Hexagonal TiFeSb from first principles

TiFeSb was built from ZrFeSb (P63mc) by replacing Zr by Ti.

We optimised the atoms and lattice with plane-wave PBEsol in VASP, keeping the symmetry. We then ran LDA (GPAW) on the result. For comparison we relaxed it with the machine-learned potential SevenNet-0.

Computing times, on virtual CPUs of a shared Intel Xeon server
Method | k-points | One run
PBEsol (VASP) | 11×11×6 | not given
LDA (GPAW) | 11×11×6 | 13 min on 2 CPUs
r2SCAN+SOC (VASP) | 11×11×6 | not given
SCAN+rVV10 (VASP) | 11×11×6 | not given
r2SCAN (GPAW) | 11×11×6 | 3.5 min on 8 CPUs
HSE06 (VASP) | 10×10×6 | not given
SevenNet-0 | n/a | under 1 s on 1 CPU
PBEsol+DMFT (w2dynamics) | 14×14×8 | not given
One run is the wall time to compute the 6-atom cell from scratch, at fixed geometry with those k-points, plus any analysis of its bands, orbitals and charges, which differs between methods. HSE06 (VASP) takes its exact exchange from every second k-point along each axis. DMFT's k-points and times are for primitive cells, which can have fewer atoms, and one run covers its bands and all the iterations of its loop.

The anisotropy is the energy with the spins across an axis, as a mean over such directions, less that with them along it. Here that axis is the crystal's main axis of symmetry. It is the spin-orbit part alone, with no dipolar or shape energy, for a perfectly ordered crystal at 0 K, from the magnetic force theorem on a finer k-mesh than the one listed (in the first method, 18×18×10). In tests on 17 metals, PBEsol gave the measured sign for 16, but came within a factor of two for only 10. Bulk TiFeSb was computed with parallel spins. At its relaxed geometry under PBEsol, the lower of two antiparallel starts ends within 15 meV per magnetic atom, so the true order is left open.

The crystal is hexagonal, P63mc (No. 186), with a = 4.190 Å, c = 6.347 Å. Its sites are Fe 2b (1/3, 2/3, 0.149); Ti 2a (0, 0, 0.005); Sb 2b (2/3, 1/3, 0.253).

At 0 K, SevenNet-0 finds no imaginary vibration in a supercell of 48 atoms.

Property | Method and value
Formation energy (eV/atom) | PBEsol gives −0.365, SevenNet-0 gives −0.399
Spin moment per atom (μB) | PBEsol gives 0.30, LDA gives 0.26
Volume per atom (Å³) | PBEsol gives 16.09, SevenNet-0 gives 16.69
Magnetocrystalline anisotropy (positive for an easy axis), in meV/atom | PBEsol gives −0.040, LDA gives −0.012

It has no band gap in PBEsol, and the states at the Fermi level are mainly Fe d and Ti d. OFR2 in the program VASP has no result, as it failed a test of convergence. Dynamical mean-field theory (PBEsol+DMFT in w2dynamics; U = 6.6 eV and J = 0.82 eV on Fe d; U = 3.7 eV and J = 0.57 eV on Ti d; a static U of 2 eV on Sb p) describes the paramagnet at 600 K. Such results depend on U and J, and some true Mott insulators stay metals. The paramagnet is a Fermi liquid. It has a mass enhancement of 1.7 and no large unscreened d moment.